Relaxed structures from a DFT study of Si on Al's site in AlN (P63mc)

They can include metastable forms and reference structures, such as a clean host or a free molecule. Learned potentials proposed many of the starting structures, and made any amorphous part.

A periodic cell (Al31N32Si, charge +1), relaxed in r2SCAN:
64
Lattice="7.7677 2.6908 -4.9791 -1.5535 8.0724 -4.9791 7.7677 2.6908 4.9791" pbc="T T T"
N 4.66 9.866 -8.05
N 7.76 9.869 -8.053
Al 3.101 8.966 -7.464
Al 6.214 8.964 -7.459
N 4.658 6.28 -5.565
N 3.088 8.971 -5.56
N 6.218 8.951 -5.557
N 9.308 8.958 -5.56
N 10.878 11.677 -5.56
N 7.769 6.171 -5.529
Al 4.661 4.503 -4.964
Si 7.768 4.485 -4.964
Al -0.016 7.168 -4.966
Al 3.101 7.178 -4.968
Al 6.198 7.165 -4.964
Al 9.334 7.171 -4.964
Al 4.657 9.862 -4.975
Al 7.762 9.867 -4.97
Al 10.871 9.868 -4.976
Al 12.439 12.546 -4.964
N 7.765 4.485 -3.179
N 1.545 4.482 -3.066
N 4.662 4.486 -3.073
N 10.867 4.488 -3.075
N 3.103 7.177 -3.067
N 6.212 7.172 -3.073
N 9.321 7.176 -3.071
N 12.436 7.171 -3.063
N 4.658 9.874 -3.066
N 7.763 9.876 -3.062
N 10.873 9.867 -3.076
N 13.989 9.861 -3.064
Al 3.106 3.589 -2.485
Al 6.201 3.579 -2.49
Al 9.332 3.58 -2.491
Al 1.55 6.279 -2.484
Al 4.656 6.28 -2.477
Al 7.768 6.293 -2.491
Al 10.879 6.281 -2.48
Al 3.104 8.971 -2.484
Al 6.212 8.968 -2.485
Al 9.321 8.976 -2.485
Al 12.425 8.97 -2.488
N 3.109 3.59 -0.584
N 6.226 3.587 -0.597
N 9.314 3.59 -0.597
N 4.66 6.278 -0.577
N 7.774 6.268 -0.598
N 10.892 6.283 -0.578
N 6.213 8.965 -0.584
N 9.309 8.983 -0.581
N 1.46 0.95 -0.55
N 14.075 6.33 -0.549
Al 3.105 1.812 0.013
Al 4.667 4.485 0.007
Al 7.769 4.484 0.006
Al 10.869 4.487 0.009
Al 6.216 7.168 0.006
Al 9.323 7.179 0.004
N 7.766 4.484 1.897
N 10.864 4.483 1.917
Al 6.226 3.593 2.483
Al 9.308 3.595 2.484
Al 7.768 6.264 2.481

A periodic cell (Al31N32Si, charge -1), relaxed in r2SCAN:
64
Lattice="7.7677 2.6908 -4.9791 -1.5535 8.0724 -4.9791 7.7677 2.6908 4.9791" pbc="T T T"
N 4.662 9.896 -8.051
N 7.773 9.886 -8.053
Al 3.112 8.976 -7.456
Al 6.214 8.992 -7.456
N 7.757 6.239 -5.699
N 4.654 6.281 -5.554
N 3.079 8.946 -5.559
N 9.327 8.93 -5.555
N 6.216 8.953 -5.555
N 10.912 11.674 -5.555
Al 4.699 4.486 -4.985
Si 7.752 4.496 -5.039
Al 6.23 7.141 -4.986
Al 9.289 7.13 -4.982
Al -0.015 7.211 -4.986
Al 3.105 7.176 -4.958
Al 10.869 9.869 -4.974
Al 12.451 12.607 -4.981
Al 4.633 9.824 -4.947
Al 7.787 9.824 -4.939
N 1.585 4.503 -3.067
N 4.686 4.476 -3.076
N 10.86 4.469 -3.074
N 3.115 7.171 -3.057
N 6.234 7.157 -3.077
N 9.295 7.158 -3.072
N 12.385 7.193 -3.061
N 4.66 9.829 -3.066
N 7.763 9.833 -3.056
N 10.863 9.872 -3.074
N 13.944 9.894 -3.062
Al 3.12 3.596 -2.475
Al 1.554 6.279 -2.473
Al 4.679 6.267 -2.482
Al 10.854 6.266 -2.477
Al 3.106 8.968 -2.473
Al 6.213 8.953 -2.474
Al 9.317 8.961 -2.477
Al 12.414 8.977 -2.474
Al 6.222 3.593 -2.378
Al 9.328 3.583 -2.372
Al 7.766 6.265 -2.381
N 7.778 4.476 -2.14
N 1.504 0.925 -0.7
N 14.013 6.308 -0.718
N 3.077 3.579 -0.58
N 4.659 6.279 -0.582
N 10.89 6.284 -0.576
N 6.206 8.998 -0.58
N 9.326 9.004 -0.58
N 6.081 3.51 -0.459
N 9.463 3.505 -0.456
N 7.768 6.431 -0.46
Al 7.769 4.483 -0.223
Al 3.068 1.788 -0.007
Al 4.61 4.482 0.034
Al 10.921 4.489 0.04
Al 6.191 7.219 0.033
Al 9.343 7.219 0.03
N 7.764 4.486 1.767
N 10.901 4.505 1.923
Al 6.225 3.597 2.359
Al 9.301 3.599 2.373
Al 7.764 6.265 2.357

A periodic cell (Al31N32Si, charge -3), relaxed in r2SCAN:
64
Lattice="7.7677 2.6908 -4.9791 -1.5535 8.0724 -4.9791 7.7677 2.6908 4.9791" pbc="T T T"
N 7.778 9.841 -8.042
N 4.643 9.87 -8.034
Al 3.087 8.97 -7.425
Al 6.206 8.957 -7.44
N 7.719 6.502 -5.893
N 4.577 6.335 -5.608
N 9.344 8.914 -5.554
N 10.94 11.671 -5.55
N 3.091 8.97 -5.529
N 6.189 8.954 -5.539
Al 9.252 7.053 -4.966
Al 0.017 7.179 -4.986
Al 3.066 7.189 -4.967
Al 7.783 9.804 -4.962
Al 10.862 9.866 -4.971
Al 12.486 12.611 -4.962
Al 4.853 4.596 -4.905
Al 6.19 7.058 -4.924
Al 4.636 9.825 -4.917
Si 7.482 5.005 -4.824
N 13.918 9.894 -3.152
N 1.599 4.499 -3.143
N 3.099 7.176 -3.054
N 7.76 9.824 -3.093
N 10.84 9.881 -3.081
N 4.642 4.473 -3.005
N 10.877 4.472 -3.046
N 6.178 7.235 -2.987
N 9.327 7.171 -3.041
N 12.416 7.194 -3.045
N 4.659 9.865 -3.033
Al 7.741 6.161 -2.569
Al 3.085 3.582 -2.473
Al 1.556 6.242 -2.47
Al 4.664 6.274 -2.462
Al 3.118 8.974 -2.464
Al 9.302 8.959 -2.47
Al 12.403 8.995 -2.496
Al 9.352 3.547 -2.401
Al 10.884 6.275 -2.448
Al 6.219 8.995 -2.446
Al 6.147 3.543 -2.334
N 7.747 4.339 -2.248
N 1.711 0.747 -0.734
N 3.072 3.567 -0.579
N 4.641 6.262 -0.571
N 10.974 6.292 -0.561
N 14.103 6.311 -0.631
N 9.334 8.946 -0.585
N 6.223 8.986 -0.564
N 9.482 3.505 -0.492
N 7.785 6.348 -0.546
N 6.075 3.512 -0.442
Al 7.778 4.44 -0.258
Al 3.001 1.775 0.015
Al 4.597 4.469 0.049
Al 10.945 4.499 0.031
Al 6.21 7.188 -0.044
Al 9.376 7.167 -0.038
N 7.792 4.477 1.764
N 10.904 4.504 1.904
Al 7.761 6.294 2.261
Al 6.269 3.622 2.444
Al 9.325 3.576 2.44

A periodic cell (Al31N32Si, charge -2, atomic moments summing to 0.3 μB), relaxed in r2SCAN:
64
Lattice="7.7677 2.6908 -4.9791 -1.5535 8.0724 -4.9791 7.7677 2.6908 4.9791" pbc="T T T"
N 4.642 9.866 -8.038
N 7.78 9.856 -8.044
Al 3.09 8.968 -7.428
Al 6.209 8.971 -7.449
N 7.753 6.405 -5.879
N 4.624 6.303 -5.575
N 6.197 8.95 -5.543
N 9.335 8.916 -5.546
N 3.042 8.963 -5.528
N 10.922 11.671 -5.536
Al 6.231 7.09 -4.972
Al 9.276 7.078 -4.96
Al -0.028 7.22 -4.976
Al 3.086 7.182 -4.951
Al 10.868 9.863 -4.966
Al 12.467 12.607 -4.969
Al 4.776 4.524 -4.947
Si 7.744 4.836 -4.946
Al 4.62 9.82 -4.926
Al 7.786 9.811 -4.934
N 1.599 4.507 -3.142
N 6.214 7.185 -3.053
N 10.856 9.876 -3.069
N 13.928 9.901 -3.136
N 4.668 4.471 -3.045
N 10.882 4.469 -3.033
N 3.11 7.172 -3.047
N 9.33 7.185 -3.039
N 12.411 7.191 -3.044
N 4.664 9.843 -3.042
N 7.762 9.848 -3.048
Al 7.774 6.124 -2.606
Al 3.098 3.598 -2.477
Al 1.558 6.25 -2.469
Al 4.678 6.267 -2.478
Al 10.876 6.275 -2.453
Al 3.121 8.968 -2.451
Al 6.221 8.96 -2.463
Al 9.311 8.967 -2.467
Al 12.418 8.986 -2.487
Al 6.166 3.542 -2.35
Al 9.377 3.536 -2.352
N 7.773 4.325 -2.23
N 1.447 0.936 -0.625
N 3.089 3.592 -0.588
N 4.651 6.271 -0.583
N 10.941 6.289 -0.56
N 14.083 6.318 -0.639
N 7.78 6.357 -0.557
N 6.214 8.99 -0.577
N 9.309 9.012 -0.578
N 6.073 3.504 -0.453
N 9.481 3.5 -0.455
Al 7.774 4.444 -0.263
Al 2.995 1.821 0.04
Al 4.612 4.48 0.046
Al 6.214 7.192 -0.036
Al 9.346 7.197 -0.041
Al 10.93 4.494 0.059
N 7.766 4.482 1.752
N 10.881 4.497 1.947
Al 7.763 6.292 2.249
Al 6.252 3.608 2.426
Al 9.275 3.607 2.439

A periodic cell (Al31N32Si, atomic moments summing to 0.4 μB), relaxed in r2SCAN:
64
Lattice="7.7677 2.6908 -4.9791 -1.5535 8.0724 -4.9791 7.7677 2.6908 4.9791" pbc="T T T"
N 4.66 9.857 -8.034
N 7.762 9.86 -8.033
Al 3.09 8.968 -7.451
Al 6.216 8.946 -7.431
N 7.846 6.232 -5.591
N 4.604 6.311 -5.599
N 3.06 8.983 -5.551
N 9.317 8.966 -5.553
N 10.874 11.664 -5.553
N 6.219 8.901 -5.531
Al 3.083 7.189 -4.968
Al 9.352 7.182 -4.958
Al 4.66 9.834 -4.977
Al 7.755 9.852 -4.953
Al 10.872 9.867 -4.97
Al 12.437 12.526 -4.958
Al 4.773 4.553 -4.928
Si 7.583 4.586 -4.901
Al 6.212 7.041 -4.927
Al -0.046 7.206 -4.948
N 1.563 4.492 -3.081
N 7.796 4.47 -3.103
N 10.876 4.492 -3.053
N 3.108 7.174 -3.062
N 9.328 7.179 -3.055
N 12.44 7.173 -3.072
N 4.658 9.853 -3.081
N 10.863 9.873 -3.079
N 13.99 9.856 -3.071
N 4.655 4.473 -3.028
N 6.221 7.186 -3.027
N 7.758 9.887 -3.045
Al 3.103 3.587 -2.47
Al 6.211 3.581 -2.476
Al 9.347 3.572 -2.468
Al 1.555 6.275 -2.477
Al 4.668 6.274 -2.468
Al 7.771 6.285 -2.474
Al 10.896 6.288 -2.452
Al 3.11 8.969 -2.477
Al 6.211 8.973 -2.469
Al 9.313 8.983 -2.471
Al 12.419 8.974 -2.494
N 3.117 3.593 -0.569
N 6.236 3.571 -0.585
N 9.334 3.579 -0.575
N 14.055 6.232 -0.614
N 4.665 6.275 -0.568
N 7.792 6.268 -0.583
N 10.934 6.306 -0.552
N 6.213 8.957 -0.568
N 9.284 9.004 -0.572
N 1.388 0.994 -0.505
Al 3.06 1.817 0.031
Al 4.676 4.476 0.006
Al 7.782 4.476 0.004
Al 10.88 4.502 0.026
Al 6.228 7.166 0.008
Al 9.349 7.192 0.003
N 7.761 4.488 1.888
N 10.851 4.481 1.935
Al 6.226 3.573 2.464
Al 9.283 3.609 2.532
Al 7.786 6.274 2.466

A periodic cell (Al31N32Si, charge -1), relaxed in r2SCAN:
64
Lattice="7.7677 2.6908 -4.9791 -1.5535 8.0724 -4.9791 7.7677 2.6908 4.9791" pbc="T T T"
N 4.637 9.852 -7.974
N 7.786 9.858 -7.973
Al 3.085 8.98 -7.446
Al 6.215 8.973 -7.432
N 4.606 6.328 -5.555
N 7.762 6.194 -5.513
N 3.087 8.998 -5.543
N 6.22 8.958 -5.537
N 9.332 8.972 -5.538
N 10.932 11.72 -5.531
Al 4.623 4.546 -4.976
Al 6.22 7.135 -4.978
Al 9.292 7.155 -4.963
Al 4.66 9.87 -4.978
Al 7.774 9.871 -4.973
Al 10.881 9.909 -4.962
Al 3.048 7.213 -4.95
Al -0.202 7.288 -4.906
Al 12.616 12.673 -4.909
Si 7.759 3.992 -4.827
N 1.542 4.489 -3.053
N 4.662 4.5 -3.071
N 7.77 4.52 -3.068
N 10.869 4.511 -3.056
N 6.199 7.177 -3.092
N 9.309 7.211 -3.057
N 12.399 7.206 -3.091
N 4.656 9.898 -3.083
N 7.753 9.896 -3.077
N 10.85 9.885 -3.058
N 13.979 9.865 -3.055
N 3.103 7.201 -3.046
Al 3.103 3.601 -2.479
Al 6.211 3.58 -2.469
Al 9.33 3.584 -2.46
Al 1.562 6.281 -2.456
Al 4.66 6.299 -2.476
Al 7.757 6.316 -2.499
Al 10.857 6.313 -2.473
Al 6.203 8.967 -2.505
Al 12.405 8.994 -2.473
Al -0.004 3.565 -2.421
Al 3.123 9.002 -2.446
Al 9.29 9.003 -2.445
N 1.598 1.024 -0.654
N 13.913 6.412 -0.66
N 6.207 8.867 -0.651
N 3.114 3.625 -0.582
N 6.217 3.606 -0.576
N 9.34 3.606 -0.572
N 4.651 6.286 -0.579
N 7.767 6.278 -0.596
N 10.848 6.324 -0.575
N 9.242 9.032 -0.542
Al 3.115 1.85 0.015
Al 4.651 4.51 0.003
Al 7.778 4.502 -0.002
Al 10.91 4.521 0.001
Al 6.213 7.155 0.01
Al 9.279 7.225 0.02
N 7.759 4.5 1.876
N 10.881 4.513 1.888
Al 6.196 3.632 2.454
Al 9.321 3.63 2.456

A periodic cell (Al77N78Si, charge +1), relaxed in r2SCAN:
156
Lattice="10.8748 2.6908 4.9791 6.2141 5.3816 -9.9581 -1.5535 8.0724 9.9581" pbc="T T T"
Al 7.782 6.27 -7.469
N 4.671 6.285 -5.579
N 7.759 6.283 -5.58
N 10.877 6.28 -5.561
Al 4.665 4.486 -4.974
Al 7.768 4.482 -4.974
Al 6.216 7.173 -4.959
Al 9.322 7.176 -4.974
Al 12.43 7.176 -4.968
N 4.659 4.488 -3.074
N 7.765 4.488 -3.076
N 6.213 7.176 -3.069
N 9.316 7.175 -3.075
N 12.429 7.176 -3.071
N 15.539 7.179 -3.077
N 7.764 9.868 -3.074
N 10.877 9.865 -3.072
N 13.987 9.866 -3.076
Al 3.11 3.59 -2.486
Al 6.214 3.589 -2.484
Al 4.66 6.279 -2.477
Al 7.767 6.278 -2.476
Al 10.871 6.281 -2.485
Al 13.979 6.277 -2.479
Al 6.214 8.969 -2.478
Al 9.32 8.97 -2.484
Al 12.426 8.967 -2.48
Al 15.523 8.962 -2.489
N 1.457 0.951 -0.555
N 3.108 3.587 -0.585
N 6.213 3.589 -0.582
N 4.659 6.278 -0.58
N 7.768 6.278 -0.576
N 10.873 6.283 -0.583
N 13.983 6.281 -0.578
N 6.213 8.971 -0.581
N 9.318 8.974 -0.582
N 12.43 8.97 -0.58
N 4.659 11.658 -0.585
N 7.755 11.677 -0.584
N 10.869 11.664 -0.583
N 13.98 11.661 -0.583
Al 3.108 1.81 0.012
Al 1.57 4.477 0.013
Al 4.665 4.488 0.01
Al 7.768 4.483 0.009
Al 10.874 4.485 -0.015
Al 3.104 7.169 0.01
Al 6.213 7.176 0.009
Al 9.32 7.179 0.009
Al 12.427 7.176 0.007
Al 4.659 9.857 0.009
Al 7.764 9.871 0.008
Al 10.874 9.87 0.007
Al 13.983 9.868 0.006
Al 6.199 12.546 0.012
Al 9.318 12.558 0.009
Al 12.424 12.557 0.009
N 0.001 1.793 1.793
N 3.103 1.793 1.901
N 1.554 4.478 1.903
N 4.664 4.481 1.91
N 7.776 4.48 1.919
N 10.875 4.485 1.887
N 3.106 7.173 1.909
N 6.216 7.175 1.909
N 9.329 7.171 1.918
N 12.422 7.17 1.917
N 4.661 9.867 1.908
N 7.771 9.867 1.908
N 10.876 9.868 1.907
N 13.982 9.863 1.905
N 6.213 12.559 1.901
N 9.321 12.557 1.907
N 12.429 12.56 1.909
N 15.537 12.555 1.903
Al 3.113 3.588 2.502
Al 6.217 3.583 2.495
Al 9.335 3.594 2.473
Al 1.554 6.281 2.498
Al 4.662 6.278 2.496
Al 7.766 6.28 2.493
Al 10.875 6.264 2.472
Al 3.107 8.968 2.498
Al 6.216 8.969 2.496
Al 9.326 8.97 2.494
Al 12.426 8.969 2.494
Al 4.662 11.655 2.502
Al 7.773 11.657 2.498
Al 10.877 11.661 2.498
Al 13.981 11.658 2.495
Al 9.324 14.348 2.498
Al 12.427 14.353 2.493
N 0.002 3.574 4.379
N 3.114 3.587 4.396
N 6.238 3.588 4.397
N 9.418 3.641 4.425
N 10.876 6.168 4.425
N 1.551 6.274 4.397
N 4.663 6.277 4.395
N 7.771 6.278 4.394
N 12.419 8.949 4.396
N 3.107 8.967 4.399
N 6.216 8.968 4.395
N 9.332 8.951 4.396
N 4.661 11.659 4.396
N 7.77 11.657 4.396
N 10.878 11.66 4.399
N 13.98 11.655 4.395
N 12.44 14.368 4.396
Al 1.557 4.481 4.985
Al 4.669 4.485 4.987
Al 7.768 4.501 4.992
Si 10.875 4.485 4.991
Al 3.108 7.172 4.986
Al 6.21 7.178 4.986
Al 9.307 7.169 4.992
Al 1.555 9.865 4.986
Al 4.662 9.864 4.988
Al 7.77 9.861 4.986
Al 10.876 9.865 4.989
Al 9.323 12.556 4.989
Al 12.432 12.56 4.985
Al 13.996 15.237 4.992
N -0.003 7.184 6.896
N 3.106 7.174 6.885
N 6.215 7.174 6.886
N 9.324 7.17 6.882
N 1.545 9.864 6.896
N 4.656 9.866 6.889
N 7.768 9.863 6.886
N 10.875 9.864 6.887
N 9.321 12.557 6.89
N 12.431 12.56 6.885
Al 1.554 6.28 7.472
Al 4.66 6.278 7.475
Al 7.763 6.281 7.48
Al 10.876 6.292 7.468
Al -0.013 8.977 7.451
Al 3.105 8.966 7.472
Al 6.212 8.969 7.475
Al 9.321 8.973 7.478
Al 7.764 11.659 7.471
Al 10.877 11.661 7.474
N 3.084 8.97 9.374
N 6.208 8.97 9.377
N 9.32 8.966 9.379
N 7.765 11.658 9.374
N 10.877 11.659 9.376
Al 9.321 7.171 9.962
Al 4.653 9.867 9.963
Al 7.763 9.866 9.964
Al 10.874 9.866 9.965
N 4.658 9.864 11.863
N 7.769 9.874 11.874
Al 9.321 8.964 12.45

A periodic cell (Al77N78Si, charge -1), relaxed in r2SCAN:
156
Lattice="10.8748 2.6908 4.9791 6.2141 5.3816 -9.9581 -1.5535 8.0724 9.9581" pbc="T T T"
Al 7.773 6.275 -7.346
N 6.223 7.168 -7.117
N 10.913 6.284 -5.571
N 4.53 6.207 -5.442
N 7.904 6.201 -5.433
Al 6.214 7.174 -5.184
Al 12.453 7.186 -4.988
Al 4.64 4.453 -4.945
Al 9.365 7.177 -4.941
N 4.655 4.453 -3.054
N 7.765 4.45 -3.055
N 6.207 7.177 -3.147
N 9.348 7.195 -3.053
N 12.441 7.182 -3.089
N 15.542 7.203 -3.088
N 7.79 9.887 -3.051
N 10.889 9.875 -3.091
N 14.007 9.858 -3.09
Al 7.752 6.286 -2.562
Al 3.094 3.578 -2.495
Al 6.208 3.57 -2.485
Al 4.666 6.283 -2.548
Al 10.887 6.284 -2.5
Al 13.996 6.288 -2.503
Al 6.21 8.959 -2.549
Al 9.334 8.985 -2.485
Al 12.442 8.978 -2.498
Al 15.543 8.974 -2.381
N 1.499 0.928 -0.691
N 3.087 3.579 -0.596
N 6.198 3.578 -0.592
N 4.654 6.275 -0.621
N 7.754 6.285 -0.64
N 10.877 6.284 -0.609
N 13.974 6.254 -0.61
N 6.204 8.974 -0.621
N 9.309 8.987 -0.592
N 12.396 8.981 -0.601
N 4.66 11.677 -0.597
N 7.744 11.689 -0.587
N 10.861 11.669 -0.594
N 13.975 11.661 -0.584
Al 10.875 4.481 -0.062
Al 9.304 7.179 -0.05
Al 3.058 1.794 0
Al 4.644 4.484 -0.019
Al 7.751 4.497 -0.048
Al 3.102 7.163 -0.024
Al 6.205 7.179 -0.038
Al 12.437 7.182 -0.03
Al 4.66 9.875 -0.021
Al 7.747 9.878 -0.021
Al 10.858 9.872 -0.003
Al 13.941 9.865 0.04
Al 6.189 12.599 0.001
Al 9.306 12.566 0
N 10.872 4.483 1.814
N 9.305 7.177 1.848
N 3.087 1.782 1.9
N 1.533 4.467 1.894
N 4.647 4.48 1.889
N 7.753 4.496 1.851
N 3.104 7.172 1.88
N 6.206 7.178 1.874
N 12.434 7.178 1.863
N 4.661 9.881 1.885
N 7.76 9.87 1.885
N 10.864 9.867 1.897
N 13.948 9.88 1.932
N 6.214 12.581 1.9
N 9.316 12.56 1.901
N 12.414 12.565 1.898
N 15.505 12.574 1.928
Al 9.318 3.596 2.393
Al 10.868 6.274 2.389
Al 3.089 3.578 2.491
Al 6.214 3.595 2.469
Al 1.555 6.267 2.475
Al 4.657 6.277 2.471
Al 7.762 6.28 2.459
Al 3.111 8.97 2.466
Al 6.208 8.971 2.471
Al 9.312 8.959 2.468
Al 12.413 8.958 2.492
Al 4.661 11.681 2.489
Al 7.759 11.662 2.484
Al 10.867 11.66 2.486
Al 13.966 11.668 2.501
Al 9.314 14.356 2.489
Al 12.428 14.362 2.479
N 9.36 3.615 4.27
N 10.87 6.231 4.265
N 3.117 3.59 4.394
N 6.242 3.598 4.375
N 1.575 6.297 4.373
N 4.669 6.28 4.374
N 7.774 6.274 4.364
N 9.331 8.936 4.373
N 12.414 8.941 4.389
N 3.116 8.969 4.367
N 6.216 8.96 4.375
N 7.785 11.625 4.384
N 4.662 11.658 4.392
N 10.878 11.657 4.386
N 13.974 11.661 4.395
N 12.454 14.37 4.38
N 0 3.734 4.514
Al 1.554 9.855 4.947
Al 1.572 4.518 5.014
Al 4.677 4.487 4.967
Al 7.809 4.488 4.967
Si 10.859 4.497 4.955
Al 9.341 7.134 4.965
Al 12.399 7.137 4.974
Al 3.118 7.182 4.966
Al 6.225 7.167 4.967
Al 7.78 9.839 4.964
Al 4.664 9.863 4.967
Al 10.872 9.855 4.967
Al 6.237 12.519 5.015
Al 9.32 12.558 4.968
Al 12.431 12.569 4.97
Al 14.005 15.289 4.971
N -0.006 7.168 6.844
N 1.553 9.864 6.844
N 3.11 7.179 6.87
N 6.227 7.165 6.87
N 9.341 7.154 6.866
N 7.772 9.849 6.863
N 4.658 9.851 6.869
N 10.874 9.859 6.865
N 9.323 12.556 6.869
N 12.431 12.563 6.864
Al -0.012 8.971 7.386
Al 10.881 11.655 7.444
Al 1.548 6.294 7.471
Al 4.664 6.282 7.462
Al 7.788 6.265 7.47
Al 9.325 8.949 7.453
Al 3.096 8.97 7.461
Al 6.214 8.959 7.455
Al 7.77 11.646 7.455
Al 10.876 6.266 7.575
N 9.3 8.983 9.346
N 10.877 11.646 9.338
N 7.757 11.659 9.346
N 3.074 8.976 9.364
N 6.195 8.968 9.354
Al 10.872 9.849 9.926
Al 7.754 9.867 9.929
Al 6.206 7.177 9.954
Al 9.302 7.206 9.994
Al 4.64 9.864 9.952
N 4.654 9.868 11.85
N 7.762 9.864 11.821
Al 9.314 8.982 12.441

A periodic cell (Al77N78Si, atomic moments summing to 0.4 μB), relaxed in r2SCAN:
156
Lattice="10.8748 2.6908 4.9791 6.2141 5.3816 -9.9581 -1.5535 8.0724 9.9581" pbc="T T T"
Al 7.788 6.267 -7.453
N 4.668 6.284 -5.56
N 7.771 6.278 -5.556
N 10.882 6.284 -5.554
Al 4.661 4.487 -4.968
Al 6.219 7.173 -4.955
Al 9.327 7.18 -4.966
Al 12.44 7.193 -4.966
N 4.659 4.486 -3.07
N 7.763 4.485 -3.07
N 6.214 7.177 -3.062
N 9.317 7.181 -3.068
N 12.428 7.176 -3.066
N 15.536 7.183 -3.077
N 7.762 9.877 -3.064
N 10.87 9.871 -3.067
N 13.971 9.861 -3.032
Al 3.106 3.595 -2.477
Al 6.21 3.588 -2.478
Al 4.658 6.279 -2.478
Al 7.768 6.279 -2.478
Al 10.873 6.282 -2.486
Al 13.981 6.28 -2.482
Al 6.212 8.974 -2.478
Al 9.317 8.978 -2.479
Al 12.418 8.971 -2.475
Al 15.524 8.973 -2.474
N 3.121 3.594 -0.577
N 6.214 3.59 -0.58
N 4.658 6.279 -0.58
N 7.766 6.279 -0.58
N 10.871 6.286 -0.588
N 13.984 6.281 -0.581
N 6.212 8.972 -0.581
N 9.31 8.98 -0.58
N 12.419 8.974 -0.575
N 4.661 11.646 -0.58
N 7.74 11.69 -0.57
N 10.861 11.666 -0.575
N 13.975 11.666 -0.569
N 1.396 0.988 -0.517
Al 3.062 1.813 0.021
Al 1.58 4.487 0.005
Al 4.67 4.488 0.018
Al 7.768 4.484 0.007
Al 10.87 4.487 -0.014
Al 3.104 7.173 0.011
Al 6.211 7.179 0.003
Al 9.317 7.182 0.006
Al 12.428 7.18 -0.002
Al 4.659 9.858 0.013
Al 7.757 9.879 0.015
Al 10.866 9.87 0.015
Al 13.977 9.869 0.008
Al 6.175 12.586 0.02
Al 9.307 12.565 0.017
Al 12.418 12.558 0.015
N 0.021 1.782 1.874
N 3.107 1.798 1.916
N 1.551 4.481 1.907
N 4.667 4.485 1.919
N 7.773 4.483 1.905
N 10.864 4.49 1.876
N 3.101 7.176 1.912
N 6.204 7.182 1.895
N 9.325 7.172 1.904
N 12.436 7.181 1.893
N 4.654 9.868 1.913
N 7.769 9.863 1.916
N 10.867 9.864 1.915
N 13.981 9.866 1.908
N 6.213 12.555 1.916
N 9.318 12.56 1.916
N 12.421 12.555 1.915
N 15.535 12.557 1.909
Al 3.112 3.591 2.508
Al 6.228 3.594 2.519
Al 9.329 3.576 2.457
Al 1.548 6.28 2.504
Al 4.659 6.283 2.501
Al 7.757 6.285 2.484
Al 10.887 6.276 2.458
Al 3.1 8.971 2.505
Al 6.21 8.969 2.502
Al 9.32 8.954 2.518
Al 12.425 8.97 2.495
Al 4.657 11.661 2.505
Al 7.769 11.654 2.505
Al 10.869 11.656 2.505
Al 13.98 11.66 2.497
Al 9.323 14.355 2.504
Al 12.423 14.35 2.496
N 0.005 3.579 4.401
N 3.117 3.593 4.405
N 6.269 3.61 4.419
N 9.397 3.553 4.358
N 10.944 6.23 4.359
N 1.545 6.281 4.406
N 4.65 6.282 4.4
N 7.726 6.302 4.358
N 9.327 8.909 4.418
N 3.097 8.972 4.407
N 6.205 8.975 4.401
N 12.426 8.964 4.397
N 7.771 11.648 4.403
N 10.871 11.65 4.404
N 4.658 11.661 4.402
N 13.98 11.657 4.398
N 12.43 14.352 4.398
Al 1.558 4.488 4.995
Al 4.687 4.489 4.991
Al 7.867 4.546 5.025
Al 9.318 7.059 5.026
Al 3.101 7.176 4.993
Al 6.204 7.18 4.982
Al 7.777 9.841 4.99
Al 10.863 9.847 4.99
Al 1.544 9.869 4.998
Al 4.655 9.867 4.992
Al 6.217 12.55 4.99
Al 9.322 12.555 4.989
Al 12.425 12.554 4.985
Al 13.991 15.224 4.981
Si 10.699 4.586 5.054
N -0.01 7.197 6.91
N 3.099 7.179 6.895
N 6.212 7.173 6.887
N 9.323 7.186 6.928
N 1.53 9.867 6.908
N 4.647 9.867 6.893
N 7.761 9.863 6.892
N 10.874 9.868 6.89
N 9.318 12.558 6.889
N 12.427 12.56 6.884
Al 1.543 6.291 7.487
Al 4.656 6.281 7.48
Al 7.768 6.279 7.49
Al 10.869 6.286 7.487
Al -0.042 8.994 7.503
Al 3.091 8.972 7.485
Al 6.205 8.967 7.476
Al 9.32 8.978 7.485
Al 7.763 11.657 7.471
Al 10.875 11.661 7.475
N 3.066 8.977 9.386
N 6.195 8.968 9.376
N 9.321 8.975 9.387
N 7.762 11.657 9.369
N 10.873 11.664 9.373
Al 9.32 7.178 9.966
Al 4.641 9.87 9.969
Al 7.757 9.861 9.956
Al 10.869 9.877 9.979
N 4.657 9.871 11.87
N 7.761 9.854 11.851
Al 9.314 8.968 12.456

A periodic cell (Al31N32Si, charge +1), relaxed in HSE06:
64
Lattice="7.7677 2.6908 -4.9791 -1.5535 8.0724 -4.9791 7.7677 2.6908 4.9791" pbc="T T T"
N 4.66 9.866 -8.05
N 7.76 9.869 -8.053
Al 3.101 8.966 -7.464
Al 6.214 8.964 -7.459
N 4.658 6.28 -5.565
N 3.088 8.971 -5.56
N 6.218 8.951 -5.557
N 9.308 8.958 -5.56
N 10.878 11.677 -5.56
N 7.769 6.171 -5.529
Al 4.661 4.503 -4.964
Si 7.768 4.485 -4.964
Al -0.016 7.168 -4.966
Al 3.101 7.178 -4.968
Al 6.198 7.165 -4.964
Al 9.334 7.171 -4.964
Al 4.657 9.862 -4.975
Al 7.762 9.867 -4.97
Al 10.871 9.868 -4.976
Al 12.439 12.546 -4.964
N 7.765 4.485 -3.179
N 1.545 4.482 -3.066
N 4.662 4.486 -3.073
N 10.867 4.488 -3.075
N 3.103 7.177 -3.067
N 6.212 7.172 -3.073
N 9.321 7.176 -3.071
N 12.436 7.171 -3.063
N 4.658 9.874 -3.066
N 7.763 9.876 -3.062
N 10.873 9.867 -3.076
N 13.989 9.861 -3.064
Al 3.106 3.589 -2.485
Al 6.201 3.579 -2.49
Al 9.332 3.58 -2.491
Al 1.55 6.279 -2.484
Al 4.656 6.28 -2.477
Al 7.768 6.293 -2.491
Al 10.879 6.281 -2.48
Al 3.104 8.971 -2.484
Al 6.212 8.968 -2.485
Al 9.321 8.976 -2.485
Al 12.425 8.97 -2.488
N 3.109 3.59 -0.584
N 6.226 3.587 -0.597
N 9.314 3.59 -0.597
N 4.66 6.278 -0.577
N 7.774 6.268 -0.598
N 10.892 6.283 -0.578
N 6.213 8.965 -0.584
N 9.309 8.983 -0.581
N 1.46 0.95 -0.55
N 14.075 6.33 -0.549
Al 3.105 1.812 0.013
Al 4.667 4.485 0.007
Al 7.769 4.484 0.006
Al 10.869 4.487 0.009
Al 6.216 7.168 0.006
Al 9.323 7.179 0.004
N 7.766 4.484 1.897
N 10.864 4.483 1.917
Al 6.226 3.593 2.483
Al 9.308 3.595 2.484
Al 7.768 6.264 2.481
